Crystal record: Sc3LuN (Pm-3m)

Sc3LuN was derived from Sc3InN (Pm-3m) by replacing In by Lu.

Method
PBEsol: plane-wave DFT (VASP), gave the structure
PET-OMat-S: machine-learned potential, relaxed for itself
r2SCAN: meta-GGA DFT (GPAW), relaxed for itself
PBE: plane-wave DFT (Quantum ESPRESSO), relaxed for itself

Computing times, on virtual CPUs of a shared server
Method | k-points | One run
PBEsol (VASP) | 8×8×8 | not given
PBE (Quantum ESPRESSO) | 8×8×8 | 2.8 min on 2 CPUs
r2SCAN (GPAW) | 8×8×8 | not given
PET-OMat-S | n/a | under 1 s on 1 CPU
One run is the wall time to compute the 5-atom cell from scratch, at fixed geometry with those k-points, plus any analysis of its bands, orbitals and charges, which differs between methods.

The density of states is a broadened average over interpolated bands, and can be 20% or more from the value at the Fermi level itself.

Structure
The crystal is cubic (Pm-3m). Its primitive cell in POSCAR format:
Sc3LuN
1.0
4.5557 0 0
0 4.5557 0
0 0 4.5557
N Sc Lu
1 3 1
Direct
0.5 0.5 0.5
0.5 0.5 0
0.5 0 0.5
0 0.5 0.5
0 0 0

Properties
Property | PBEsol | PET-OMat-S | r2SCAN | PBE
Formation energy (eV/atom) | −0.626 | −0.564 | n/a | −0.562
Volume per atom (Å³) | 18.91 | 19.90 | 19.72 | 19.62
Bulk modulus (GPa) | 86 | 75 | n/a | n/a
Density of states at E_F (states/eV per atom) | 1.56 | n/a | 1.62 | 1.64
Shear modulus (GPa) | 28 | 24 | n/a | n/a
Highest phonon at Γ (cm⁻¹) | 332 | 282 | n/a | 301

It has no band gap in PBEsol, and the states at the Fermi level are mainly Sc d and Lu d.

Stability
At 0 K, PBEsol finds no imaginary vibration at the zone centre.